Relaxed structures: LaCu2BiO2Te2

One point defect at a time was put into LaCu2BiO2Te2: O vacancy; Te-on-Cu antisite; Te vacancy (site 2 of 2). The perfect cell has 32 atoms. Its lattice was held, and the atoms relaxed.

LaCu2BiO2Te2 (P4mm), relaxed in r2SCAN:
{"group": "P4mm", "cell": {"a": 4.113, "c": 9.483}, "sites": [["Bi", "1b", 0.5, 0.5, 0.7497], ["Cu", "2c", 0, 0.5, 0.3705], ["La", "1a", 0, 0, 0.001], ["O", "2c", 0, 0.5, 0.8703], ["Te", "1a", 0, 0, 0.5455], ["Te", "1b", 0.5, 0.5, 0.1952]]}

A neutral O vacancy in LaCu2BiO2Te2 (P4mm), 32-atom cell, relaxed in r2SCAN:
31
Lattice="0 8.2255 0 -8.2255 0 0 4.1128 4.1128 9.4831" pbc="T T T"
La -8.208 4.11 0.029
La -4.129 4.11 0.029
O -6.169 4.299 1.096
O -4.013 2.003 1.172
O -0.099 2.003 1.172
O -4.063 6.216 1.227
O -0.049 6.216 1.227
O -2.056 8.197 1.229
O -2.056 4.122 1.261
Bi -2.056 2.075 2.345
Bi -6.169 1.47 2.421
Bi -6.169 5.983 2.438
Bi -2.056 6.167 2.371
Te -4.129 4.126 4.286
Te 0.017 4.126 4.286
Te -4.095 8.255 4.347
Te -0.017 8.255 4.347
Cu -2.056 4.348 5.89
Cu 2.057 4.029 5.953
Cu -4.125 6.109 5.968
Cu 0.013 6.109 5.968
Cu 2.057 8.15 5.955
Cu -4.12 10.312 5.975
Cu 0.008 10.312 5.975
Cu -2.056 8.437 6.059
Te 2.057 6.136 7.624
Te -2.056 6.29 7.636
Te 2.057 10.239 7.639
Te -2.056 10.483 7.629
La 0.083 4.114 9.436
La 4.03 4.114 9.436

A neutral O vacancy in LaCu2BiO2Te2 (P4mm), 32-atom cell, relaxed in PBEsol:
31
Lattice="0 8.1565 0 -8.1565 0 0 4.0782 4.0782 9.3067" pbc="T T T"
La -8.135 4.081 0.014
La -4.099 4.081 0.014
O -6.117 4.241 1.087
O -4.033 1.988 1.157
O -0.045 1.988 1.157
O -2.039 4.085 1.221
O -4.042 6.178 1.186
O -0.035 6.178 1.186
O -2.039 8.15 1.189
Bi -6.117 1.56 2.331
Bi -2.039 2.05 2.354
Bi -6.117 6.06 2.352
Bi -2.039 6.113 2.376
Te -4.093 4.083 4.181
Te 0.016 4.083 4.181
Te -4.044 8.172 4.256
Te -0.033 8.172 4.256
Cu -2.039 4.186 5.808
Cu 2.039 8.123 5.839
Cu 2.039 4.046 5.857
Cu -4.061 6.05 5.872
Cu -0.017 6.05 5.872
Cu -4.054 10.239 5.876
Cu -0.023 10.239 5.876
Cu -2.039 8.266 5.975
Te 2.039 6.115 7.484
Te -2.039 6.161 7.537
Te 2.039 10.168 7.487
Te -2.039 10.323 7.535
La 0.087 4.083 9.221
La 3.992 4.083 9.221

A neutral Te-on-Cu antisite in LaCu2BiO2Te2 (P4mm), 32-atom cell, relaxed in r2SCAN:
32
Lattice="0 8.2255 0 -8.2255 0 0 4.1128 4.1128 9.4831" pbc="T T T"
La -4.022 8.217 0.019
La 0.003 8.224 0.048
O -6.138 3.965 1.084
O -4.102 2.07 1.182
O -2.023 4.194 1.158
O -4.001 6.164 1.182
O 0.033 2.062 1.27
O 0.007 6.18 1.279
O -2.029 8.227 1.303
O -6.121 8.252 1.26
Bi -6.113 2.085 2.31
Bi -2.027 2.141 2.303
Bi -6.174 6.165 2.308
Bi -2.065 6.165 2.373
Te 0.076 4.176 4.156
Te -4.086 4.173 4.274
Te -3.911 8.334 4.429
Te -0.947 8.65 4.597
Te 1.589 7.74 4.804
Cu -2.044 4.14 5.892
Cu 2.183 4.048 6.003
Cu -4.04 6.089 6.06
Cu -4.057 10.464 6.066
Cu -0.006 10.802 6.18
Cu 0.148 5.517 6.319
Cu -2.566 8.258 6.574
Te 2.09 10.224 7.602
Te -1.979 6.083 7.673
Te 2.195 6.08 7.79
Te -2.062 10.439 7.776
La 0.039 8.235 9.408
La -4.092 8.234 9.466

A neutral Te-on-Cu antisite in LaCu2BiO2Te2 (P4mm), 32-atom cell, relaxed in PBEsol:
32
Lattice="0 8.1565 0 -8.1565 0 0 4.0782 4.0782 9.3067" pbc="T T T"
La 0.014 8.148 0.052
O -4.073 2.058 1.133
O -6.073 3.953 1.069
O -2.013 4.164 1.11
O -3.98 6.106 1.14
O 0.046 2.05 1.237
O -6.058 8.179 1.239
O 0.011 6.119 1.253
O -2.015 8.153 1.27
Bi -6.063 2.053 2.311
Bi -2.031 2.153 2.26
Bi -6.086 6.082 2.282
Bi -2.038 6.132 2.372
Te 0.07 4.134 4.056
Te -4.063 4.13 4.159
Te -3.911 8.262 4.309
Te -0.933 8.614 4.521
Te 1.543 7.598 4.815
Cu -2.036 4.104 5.778
Cu 2.184 4.031 5.92
Cu -4.026 6.039 5.938
Cu -4.011 10.376 5.946
Cu 0.005 10.72 6.077
Cu 0.153 5.509 6.19
Cu -2.576 8.19 6.446
Te -1.97 6.029 7.532
Te 2.087 10.118 7.453
Te -2.042 10.356 7.636
Te 2.193 6.024 7.68
La 0.037 8.17 9.194
La -4.048 8.17 9.28
La 0.092 12.222 9.299

A neutral Te vacancy (site 2 of 2) in LaCu2BiO2Te2 (P4mm), 32-atom cell, relaxed in r2SCAN:
{"group": "I4mm", "cell": {"a": 8.226, "c": 18.966}, "sites": [["Bi", "2a", 0, 0, 0.3722], ["Bi", "2a", 0, 0, 0.8726], ["Bi", "4b", 0, 0.5, 0.3762], ["Cu", "8d", 0, 0.2086, 0.5776], ["Cu", "8d", 0, 0.2359, 0.0614], ["La", "8c", 0.2497, 0.2497, 0.2471], ["O", "8d", 0, 0.2444, 0.8115], ["O", "8d", 0, 0.2504, 0.3125], ["Te", "2a", 0, 0, 0.1544], ["Te", "4b", 0, 0.5, 0.1453], ["Te", "8c", 0.2428, 0.2428, 0.4797]]}

A neutral Te vacancy (site 2 of 2) in LaCu2BiO2Te2 (P4mm), 32-atom cell, relaxed in PBEsol:
{"group": "I4mm", "cell": {"a": 8.156, "c": 18.613}, "sites": [["Bi", "2a", 0, 0, 0.373], ["Bi", "2a", 0, 0, 0.8752], ["Bi", "4b", 0, 0.5, 0.3774], ["Cu", "8d", 0, 0.2113, 0.578], ["Cu", "8d", 0, 0.2373, 0.0621], ["La", "8c", 0.2496, 0.2496, 0.746], ["O", "8d", 0, 0.2448, 0.8113], ["O", "8d", 0, 0.2508, 0.3114], ["Te", "2a", 0, 0, 0.1549], ["Te", "4b", 0, 0.5, 0.1455], ["Te", "8c", 0.242, 0.242, 0.4792]]}
